Crystal record: GaB5P6 (Cm)

The starting structure is that of BP (P6_3mc), with 1/6 of the B replaced by Ga in one ordered arrangement.

PBE: plane-wave DFT (VASP), gave the structure
MACE-MPA-0: machine-learned potential, relaxed for itself
r2SCAN+rVV10: meta-GGA DFT (VASP), at the PBE geometry

Computing times, on virtual CPUs of a shared server
Method | k-points | One run
PBE (VASP) | 10×6×10 | 3.9 min on 4 CPUs
r2SCAN+rVV10 (VASP) | 10×6×10 | 5.9 min on 8 CPUs
MACE-MPA-0 | n/a | under 1 s on 1 CPU
One run is the wall time to compute the 12-atom cell from scratch, at fixed geometry with those k-points, plus any analysis of its bands, orbitals and charges, which differs between methods.

The formation energy's elemental references include orthorhombic P.

Monoclinic, Cm (No. 8), with a = 17.337 Å, b = 3.289 Å, c = 5.495 Å, β = 90.1°
B 2a (0.4407, 0, 0.000), 2a (0.2282, 0, 0.499), 2a (0.1146, 0, 0.004), 2a (0.8834, 0, 0.496), 2a (0.7778, 0, 0.998)
P 2a (0.5548, 0, 0.917), 2a (0.4311, 0, 0.363), 2a (0.2233, 0, 0.869), 2a (0.1265, 0, 0.357), 2a (0.8871, 0, 0.868), 2a (0.7786, 0, 0.373)
Ga 2a (0.5539, 0, 0.507)

Property | Method and value
Band gap (eV) | PBE gives 0.14, r2SCAN+rVV10 gives 0.30
Formation energy (eV/atom) | PBE gives −0.275, MACE-MPA-0 gives −0.267
Volume per atom (Å³) | PBE gives 13.06, MACE-MPA-0 gives 12.81
Bulk modulus (GPa) | MACE-MPA-0 gives 128

The tight-binding model GFN1-xTB disagrees on the band gap, giving 0.59 eV.

At 0 K, MACE-MPA-0 finds no imaginary vibration in a supercell of 48 atoms.